Relaxed structures: BaNbO3

A uniaxial stress strained BaNbO3 along [110]. Positive strain is tensile. Indices refer to the conventional cell of the ordered crystal (Pm-3m). The atoms and the rest of the lattice relaxed, so that the only stress is the imposed one.

BaNbO3 (Pm-3m), -0.75% uniaxial strain along [110], relaxed in PBE:
{"group": "Cmmm", "cell": {"a": 5.784, "b": 5.845, "c": 4.127}, "sites": [["Ba", "2c", 0, 0.5, 0.5], ["Nb", "2a", 0, 0, 0], ["O", "2d", 0, 0, 0.5], ["O", "4e", 0.25, 0.25, 0]]}

BaNbO3 (Pm-3m), +0.75% uniaxial strain along [110], relaxed in PBE:
{"group": "Cmmm", "cell": {"a": 5.812, "b": 5.872, "c": 4.115}, "sites": [["Ba", "2c", 0, 0.5, 0.5], ["Nb", "2a", 0, 0, 0], ["O", "2d", 0, 0, 0.5], ["O", "4e", 0.25, 0.25, 0]]}

BaNbO3 (Pm-3m), +1.5% uniaxial strain along [110], relaxed in PBE:
{"group": "Cmmm", "cell": {"a": 5.796, "b": 5.915, "c": 4.109}, "sites": [["Ba", "2c", 0, 0.5, 0.5], ["Nb", "2a", 0, 0, 0], ["O", "2d", 0, 0, 0.5], ["O", "4e", 0.25, 0.25, 0]]}

BaNbO3 (Pm-3m), +1.5% uniaxial strain along [110], other dimensions held, relaxed in PBE:
{"group": "Cmmm", "cell": {"a": 5.828, "b": 5.915, "c": 4.121}, "sites": [["Ba", "2c", 0, 0.5, 0.5], ["Nb", "2a", 0, 0, 0], ["O", "2d", 0, 0, 0.5], ["O", "4e", 0.25, 0.25, 0]]}
